YYbAl2O6 (P-3m1)

The starting structure is that of YAlO3 (P6_3/mmc), with 1/2 of the Y replaced by Yb in one ordered arrangement.

Method
We optimised the atoms and lattice with plane-wave PBEsol in VASP, keeping the symmetry. We then ran the hybrid PBE0 (VASP) on the result.

Computing times, on virtual CPUs of a shared server
Method | k-points | One run
PBEsol (VASP) | 8×8×2 | 80 s on 1 CPU
r2SCAN (VASP) | 8×8×2 | 4.3 min on 1 CPU
PBE0 (VASP) | 5×5×1 | 5.5 min on 2 CPUs
One run is the wall time to compute the 10-atom cell from scratch, at fixed geometry with those k-points, plus any analysis of its bands, orbitals and charges, which differs between methods.

A machine-learned potential finds that this structure, once disturbed, distorts and gains at least 9 meV per atom. The PBE0 k-mesh misses a band edge, which was reached by a step of 0.15 eV along the PBEsol bands. PBEsol: The 4f electrons are frozen in the core as in Yb3+, so there are no 4f levels or moments. PBE0: The 4f electrons are frozen in the core as in Yb3+, so there are no 4f levels or moments. PBEsol (VASP): The Yb_3 pseudopotential probably shares the error of its neighbour Lu_3, which makes bonds to O and F up to about 1% shorter than in all-electron runs with the same functional, and volumes up to 4% smaller.

Structure
The crystal is trigonal (P-3m1). Its primitive cell in POSCAR format:
YYbAl2O6
1.0
2.9508 0 -1.7037
-2.9508 0 -1.7037
0 11.3687 0
O Al Y Yb
6 2 1 1
Direct
0.6667 0.3333 0.9073
0.3333 0.6667 0.4121
0.3333 0.6667 0.0927
0.6667 0.3333 0.5879
0 0 0.747
0 0 0.253
0.3333 0.6667 0.2527
0.6667 0.3333 0.7473
0 0 0
0 0 0.5

Properties
Property | Method and value
Band gap (eV) | PBEsol gives 3.62, PBE0 gives 6.15
Formation energy (eV/atom) | PBEsol gives −3.403
Volume per atom (Å³) | PBEsol gives 11.43
Mean static permittivity | PBEsol gives 15.6

In PBEsol the valence edge is mainly O p; the conduction edge is mainly O s and Al s. In ABINIT, PBEsol gives a band gap of 0.00 eV. All-electron LDA (VWN) in the program FLEUR disagrees on the band gap, giving 0.00 eV. Local-orbital PBE in the program PySCF disagrees on the band gap, giving 0.00 eV.

Stability
At 0 K, PBEsol finds no imaginary vibration at the zone centre, though the machine-learned potential SevenNet-0 finds it unstable, with imaginary vibration in a supercell of 40 atoms (down to 102i cm⁻¹).